Computed properties of TiTcPtAl (F-43m)

The starting structure is a calculated one from the Open Quantum Materials Database.

How was it computed?
We optimised the atoms and lattice with plane-wave r2SCAN in our DFT code, keeping the symmetry. For comparison we relaxed it with PBEsol (our DFT code), the machine-learned potential SevenNet-l3i5 and the hybrid HSE06 (our DFT code).

Computing times, on virtual CPUs of a shared AMD EPYC server
Method | k-points | One run
r2SCAN (our DFT code) | 8×8×8 | 18 s on 1 CPU
r2SCAN (VASP) | 8×8×8 | not given
PBEsol (our DFT code) | 8×8×8 | 15 s on 1 CPU
MGGAC (VASP) | 8×8×8 | not given
r2SCAN+rVV10+SOC (our DFT code) | 8×8×8 | 46 s on 2 CPUs
HSE06 (our DFT code) | 3×3×3 | 19 s on 1 CPU
HSE06 (VASP) | 3×3×3 | not given
SevenNet-l3i5 | n/a | under 1 s on 1 CPU
One run is the wall time to compute the 4-atom cell from scratch, at fixed geometry with those k-points, plus any analysis of its bands, orbitals and charges, which differs between methods. Semilocal runs correct the energies, forces and stresses of HSE06 (our DFT code) and HSE06 (VASP) for a coarse k-mesh, and a single run's time leaves them out.

Where are the atoms?
data_TiTcPtAl
_symmetry_space_group_name_H-M 'F-43m'
_symmetry_Int_Tables_number 216
_cell_length_a 6.129
_cell_length_b 6.129
_cell_length_c 6.129
_cell_angle_alpha 90
_cell_angle_beta 90
_cell_angle_gamma 90
loop_
_atom_site_label
_atom_site_fract_x
_atom_site_fract_y
_atom_site_fract_z
Al1 0 0 0.5
Ti1 0 0 0
Tc1 0.25 0.25 0.25
Pt1 0.25 0.25 0.75

What does the calculation predict?
Property | Method and value
Formation energy (eV/atom) | r2SCAN gives −0.950, PBEsol gives −0.849, SevenNet-l3i5 gives −0.833, HSE06 gives −1.097
Bulk modulus (GPa) | PBEsol gives 224, SevenNet-l3i5 gives 208
Shear modulus (GPa) | PBEsol gives 118, SevenNet-l3i5 gives 40

What is known of its stability?
At 0 K, PBEsol finds no imaginary vibration at the zone centre.